Relaxed structures: InTe

In InTe, every Te atom was replaced by N, P or Se. Each began in the structure of InTe, and the atoms and the lattice relaxed within its symmetry.

InTe (Fm-3m), relaxed in PBEsol+D3 (GPAW):
{"group": "Fm-3m", "cell": {"a": 6.109}, "sites": [["In", "4a", 0, 0, 0], ["Te", "4b", 0, 0, 0.5]]}

InTe (Fm-3m), relaxed in WC (SIESTA):
{"group": "Fm-3m", "cell": {"a": 6.195}, "sites": [["In", "4a", 0, 0, 0], ["Te", "4b", 0, 0, 0.5]]}

InN (Fm-3m), relaxed in PBEsol+D3 (GPAW):
{"group": "Fm-3m", "cell": {"a": 4.618}, "sites": [["In", "4a", 0, 0, 0], ["N", "4b", 0, 0, 0.5]]}

InP (Fm-3m), relaxed in PBEsol+D3 (GPAW):
{"group": "Fm-3m", "cell": {"a": 5.42}, "sites": [["In", "4a", 0, 0, 0], ["P", "4b", 0, 0, 0.5]]}

InSe (Fm-3m), relaxed in PBEsol+D3 (GPAW):
{"group": "Fm-3m", "cell": {"a": 5.761}, "sites": [["In", "4a", 0, 0, 0], ["Se", "4b", 0, 0, 0.5]]}

InSe (Fm-3m), relaxed in WC (SIESTA):
{"group": "Fm-3m", "cell": {"a": 5.868}, "sites": [["In", "4a", 0, 0, 0], ["Se", "4b", 0, 0, 0.5]]}

InSe (Fm-3m), held on the lattice of InTe, relaxed in PBEsol+D3 (GPAW):
{"group": "Fm-3m", "cell": {"a": 6.109}, "sites": [["In", "4a", 0, 0, 0], ["Se", "4b", 0, 0, 0.5]]}
